Y4BiAsO4 (Cmmm)

Y4BiAsO4 was modelled from Y2BiO2 (I4/mmm) by replacing 50% of the Bi by As in an ordered pattern.

Structure relaxed by r2SCAN in our DFT code. Relaxed separately: the hybrid HSE06 (our DFT code) and PBEsol (our DFT code).

Computing times, on virtual CPUs of a shared AMD EPYC server
Method | k-points | One run
r2SCAN (our DFT code) | 6×6×6 | 79 s on 1 CPU
PBEsol (our DFT code) | 6×6×6 | 42 s on 1 CPU
TM (VASP) | 6×6×6 | not given
r2SCAN (our DFT code, second run) | 6×6×6 | 51 s on 1 CPU
HSE06 (our DFT code) | 6×6×6 | 67 s on 6 CPUs
HSE12s (our DFT code) | 6×6×6 | 65 s on 6 CPUs
One run is the wall time to compute the 10-atom cell from scratch, at fixed geometry with those k-points, plus any analysis of its bands, orbitals and charges, which differs between methods.

A machine-learned potential finds that this structure, once disturbed, distorts and gains at least 26 meV per atom. HSE06 tends to make a metal's bands too wide and its moments too large, so a GGA is often nearer to measurement. The density of states is a broadened average over interpolated bands, and can be 20% or more from the value at the Fermi level itself.

Property | r2SCAN | HSE06 | PBEsol
Formation energy (eV/atom) | −2.951 | −2.843 | −2.756
Volume per atom (Å³) | 19.20 | 19.15 | 18.69
Bulk modulus (GPa) | n/a | 79 | 79
Density of states within 0.4 eV of E_F (states/eV per atom) | 0.14 | 0.12 | 0.14
Shear modulus (GPa) | n/a | 35 | 37

It has no band gap in r2SCAN, and the states at the Fermi level are mainly As p and Bi p. It has none in HSE06 or HSE12s either.

At 0 K, r2SCAN finds no imaginary vibration at the zone centre, though the machine-learned potential MACE-MPA-0 finds it unstable, with imaginary vibration at the zone centre (down to 45i cm⁻¹).

The crystal is orthorhombic (Cmmm). Its primitive cell in JSON:
{"lattice_angstrom": [[-3.8213, 3.8213, 0.0], [-3.8213, -3.8213, 0.0], [-1.9107, -1.9107, 6.5751]], "species": ["O", "O", "O", "O", "Y", "Y", "Y", "Y", "As", "Bi"], "fractional": [[0.7502, 0.0, 0.5], [0.2498, 0.5, 0.5], [0.7502, 0.5, 0.5], [0.2498, 0.0, 0.5], [0.0, 0.6649, 0.6703], [0.5, 0.1648, 0.6704], [0.5, 0.8352, 0.3296], [0.0, 0.3351, 0.3297], [0.0, 0.0, 0.0], [0.5, 0.5, 0.0]]}